Relaxed structures: MgZn4Se4Te

Films of MgZn4Se4Te with (010) faces were cut to different thicknesses. Each has the bulk's composition, and bare surfaces. Indices refer to the conventional cell of the ordered crystal (Imm2). On the tetragonal axes of the simpler crystal in which Mg and Zn aren't told apart, (010) is of the type {100}. The in-plane lattice was held at the bulk's, and all atoms relaxed.

The (010) surface of MgZn4Se4Te (Imm2), 4.1 Å film, relaxed in HSE06:
20
Lattice="4.1342 0 0 0 29.1608 0 0 0 15.0461" pbc="T T F"
Te 0 13.373 6.143
Se 0 7.362 6.284
Se 0 1.773 6.375
Se 0 19.19 6.354
Se 0 25.031 6.39
Zn 2.067 2.74 7.209
Mg 2.067 8.416 7.199
Zn 2.067 14.505 7.175
Zn 2.067 20.129 7.232
Zn 2.067 25.994 7.222
Zn 0 5.548 7.814
Zn 0 11.414 7.824
Zn 0 17.321 7.837
Mg 0 22.997 7.847
Zn 0 29.085 7.871
Se 2.067 4.61 8.692
Se 2.067 10.451 8.656
Se 2.067 16.353 8.671
Se 2.067 21.942 8.762
Te 2.067 27.953 8.903

The (010) surface of MgZn4Se4Te (Imm2), 4.1 Å film, relaxed in PBEsol:
20
Lattice="4.0906 0 0 0 28.8784 0 0 0 15.0461" pbc="T T F"
Te 0 13.23 6.182
Se 0 7.27 6.252
Se 0 19.027 6.332
Se 0 24.785 6.34
Se 0 1.782 6.39
Zn 2.045 2.731 7.245
Mg 2.045 8.314 7.234
Zn 2.045 14.366 7.2
Zn 2.045 19.938 7.245
Zn 2.045 25.728 7.197
Zn 0 5.499 7.801
Zn 0 11.289 7.849
Zn 0 17.17 7.801
Mg 0 22.753 7.812
Zn 0 28.805 7.846
Se 2.045 4.588 8.715
Se 2.045 10.346 8.706
Se 2.045 16.221 8.656
Se 2.045 21.71 8.794
Te 2.045 27.669 8.864

The (010) surface of MgZn4Se4Te (Imm2), 4.1 Å film, relaxed in r2SCAN:
20
Lattice="4.1144 0 0 0 29.0094 0 0 0 15.0461" pbc="T T F"
Te 0 13.317 6.16
Se 0 7.301 6.284
Se 0 19.087 6.343
Se 0 1.78 6.376
Se 0 24.91 6.391
Zn 2.057 2.73 7.22
Mg 2.057 8.357 7.211
Zn 2.057 14.44 7.19
Zn 2.057 20.009 7.232
Zn 2.057 25.864 7.221
Zn 0 5.504 7.814
Zn 0 11.36 7.825
Zn 0 17.234 7.826
Mg 0 22.861 7.835
Zn 0 28.945 7.856
Se 2.057 4.582 8.703
Se 2.057 10.405 8.655
Se 2.057 16.285 8.67
Se 2.057 21.805 8.762
Te 2.057 27.822 8.886

The (010) surface of MgZn4Se4Te (Imm2), 6.1 Å film, relaxed in HSE06:
30
Lattice="4.1342 0 0 0 29.1608 0 0 0 17.0922" pbc="T T F"
Te 0 13.143 6.212
Se 0 24.776 6.345
Se 0 1.671 6.403
Se 0 7.229 6.366
Se 0 18.919 6.395
Mg 2.067 8.526 6.806
Zn 2.067 2.81 6.924
Zn 2.067 14.473 6.909
Zn 2.067 20.053 6.92
Zn 2.067 25.923 6.856
Zn 0 0.434 8.546
Se 2.067 4.619 8.546
Zn 0 6.058 8.546
Se 2.067 10.391 8.546
Zn 0 11.831 8.546
Se 2.067 16.258 8.546
Zn 0 17.697 8.546
Se 2.067 21.862 8.546
Mg 0 23.425 8.546
Te 2.067 27.922 8.546
Zn 2.067 2.81 10.168
Zn 2.067 14.473 10.184
Zn 2.067 20.053 10.172
Zn 2.067 25.923 10.237
Mg 2.067 8.526 10.287
Se 0 1.671 10.689
Se 0 7.229 10.726
Se 0 18.919 10.697
Se 0 24.776 10.747
Te 0 13.143 10.881

The (010) surface of MgZn4Se4Te (Imm2), 6.1 Å film, relaxed in PBEsol:
30
Lattice="4.0906 0 0 0 28.8784 0 0 0 17.0922" pbc="T T F"
Te 0 13.011 6.227
Se 0 24.56 6.342
Se 0 1.654 6.41
Se 0 7.116 6.361
Se 0 18.71 6.402
Mg 2.045 8.439 6.826
Zn 2.045 25.68 6.912
Zn 2.045 2.774 6.973
Zn 2.045 14.317 6.96
Zn 2.045 19.825 6.97
Zn 0 0.464 8.546
Se 2.045 4.593 8.546
Zn 0 6.018 8.546
Se 2.045 10.321 8.546
Zn 0 11.744 8.546
Se 2.045 16.113 8.546
Zn 0 17.534 8.546
Se 2.045 21.643 8.546
Mg 0 23.225 8.546
Te 2.045 27.69 8.546
Zn 2.045 2.774 10.119
Zn 2.045 14.317 10.132
Zn 2.045 19.825 10.122
Zn 2.045 25.68 10.18
Mg 2.045 8.439 10.266
Se 0 1.654 10.683
Se 0 7.116 10.732
Se 0 18.71 10.691
Se 0 24.56 10.75
Te 0 13.011 10.865

The (010) surface of MgZn4Se4Te (Imm2), 6.1 Å film, relaxed in r2SCAN:
30
Lattice="4.1144 0 0 0 29.0094 0 0 0 17.0922" pbc="T T F"
Te 0 13.075 6.217
Se 0 1.676 6.41
Se 0 7.18 6.366
Se 0 18.806 6.401
Se 0 24.661 6.354
Mg 2.057 8.485 6.802
Zn 2.057 2.797 6.95
Zn 2.057 14.385 6.935
Zn 2.057 19.922 6.947
Zn 2.057 25.789 6.888
Zn 0 0.453 8.546
Se 2.057 4.608 8.546
Zn 0 6.038 8.546
Se 2.057 10.346 8.546
Zn 0 11.779 8.546
Se 2.057 16.172 8.546
Zn 0 17.601 8.546
Se 2.057 21.735 8.546
Mg 0 23.301 8.546
Te 2.057 27.798 8.546
Zn 2.057 2.797 10.142
Zn 2.057 19.922 10.145
Zn 2.057 14.385 10.157
Zn 2.057 25.789 10.204
Mg 2.057 8.485 10.29
Se 0 1.676 10.682
Se 0 7.18 10.726
Se 0 18.806 10.691
Se 0 24.661 10.739
Te 0 13.075 10.875
